Relaxed structures: In5GaSb6

One point defect at a time was put into In5GaSb6: In vacancy (site 3 of 3); Sb vacancy (next to 4 In). The perfect cell has 24 atoms. Its lattice was held, and the atoms relaxed.

A neutral In vacancy (site 3 of 3) in In5GaSb6 (P2), 24-atom cell, relaxed in r2SCAN (VASP):
23
Lattice="6.4869 0.0001 6.4901 -6.4869 -0.0001 6.4901 3.2432 -9.7226 0" pbc="T T T"
Sb 1.622 -4.861 1.671
In 0.1 -6.626 3.305
In 3.144 -3.096 3.305
Sb 1.699 -8.446 4.829
Sb 1.545 -1.277 4.829
Sb -1.568 -4.891 4.857
Sb 4.811 -4.832 4.857
In 3.196 -6.594 6.425
In 0.047 -3.129 6.425
Ga 6.481 -9.706 6.486
Ga -3.238 -0.017 6.486
In -3.193 -6.538 6.557
In 6.436 -3.184 6.557
Sb -1.624 -8.357 8.119
Sb 4.934 -8.158 8.055
Sb 1.622 -4.861 8.077
Sb -1.691 -1.565 8.055
Sb 4.868 -1.366 8.119
In -0.068 -6.537 9.698
In 3.312 -3.186 9.698
In 0 0 9.745
Sb 1.557 -8.13 11.426
Sb 1.686 -1.593 11.426

A neutral In vacancy (site 3 of 3) in In5GaSb6 (P2), 24-atom cell, relaxed in PBEsol (VASP):
23
Lattice="6.4536 0.0005 6.4579 -6.4536 -0.0005 6.4579 3.226 -9.674 0" pbc="T T T"
Sb 1.613 -4.837 1.656
In 0.127 -6.613 3.299
In 3.099 -3.061 3.299
Sb 1.764 -8.495 4.74
Sb 1.462 -1.179 4.74
Sb -1.545 -4.879 4.835
Sb 4.771 -4.795 4.835
In 3.163 -6.588 6.374
In 0.063 -3.086 6.374
Ga 0.006 -9.634 6.454
In -3.152 -6.521 6.544
In 6.378 -3.153 6.544
Ga 3.22 -0.04 6.454
Sb 4.918 -8.123 8.011
Sb 1.613 -4.837 8.025
Sb -1.692 -1.551 8.011
Sb -1.704 -8.415 8.156
Sb 4.93 -1.259 8.156
In -0.1 -6.509 9.623
In 3.326 -3.165 9.623
In 0 0 9.709
Sb 1.532 -8.083 11.376
Sb 1.694 -1.591 11.376

A neutral Sb vacancy (next to 4 In) in In5GaSb6 (P2), 24-atom cell, relaxed in r2SCAN (VASP):
23
Lattice="6.4869 0.0001 6.4901 -6.4869 -0.0001 6.4901 3.2432 -9.7226 0" pbc="T T T"
Sb 1.708 -4.957 1.793
In -0.087 -6.658 3.227
In 0.074 -0.078 3.278
In 3.699 -3.91 3.677
Sb 1.867 -1.75 4.843
Sb -1.604 -4.865 4.864
Sb 1.588 -8.224 4.972
In 3.266 -6.211 6.223
Ga 6.415 -9.702 6.4
In -3.329 -6.529 6.404
In 0.013 -3.121 6.497
Ga -3.22 -0.041 6.602
In 6.842 -2.901 6.886
Sb 4.795 -8.11 7.881
Sb -1.626 -8.147 8.03
Sb 1.562 -4.85 8.116
Sb 4.718 -1.504 8.068
Sb -1.798 -1.746 8.2
In 3.047 -9.61 9.635
In -0.39 -6.184 9.739
In 3.194 -3.237 9.758
Sb 1.322 -8.003 11.319
Sb 1.653 -1.414 11.363

A neutral Sb vacancy (next to 4 In) in In5GaSb6 (P2), 24-atom cell, relaxed in PBEsol (VASP):
23
Lattice="6.4536 0.0005 6.4579 -6.4536 -0.0005 6.4579 3.226 -9.674 0" pbc="T T T"
Sb 1.702 -4.922 1.8
In -0.091 -6.631 3.206
In 0.077 -0.098 3.248
In 3.698 -3.894 3.676
Sb -1.588 -4.841 4.848
Sb 1.868 -1.753 4.81
Sb 1.591 -8.187 4.938
In 3.264 -6.172 6.152
Ga 6.383 -9.652 6.364
In -3.319 -6.486 6.379
In 0.021 -3.106 6.477
Ga -3.196 -0.036 6.577
In 6.823 -2.867 6.854
Sb 4.756 -8.061 7.823
Sb -1.62 -8.099 7.996
Sb 4.679 -1.507 8.025
Sb 1.548 -4.859 8.074
Sb -1.8 -1.747 8.173
In 3.025 -9.553 9.584
In -0.423 -6.143 9.725
In 3.167 -3.239 9.71
Sb 1.31 -7.951 11.259
Sb 1.653 -1.39 11.293
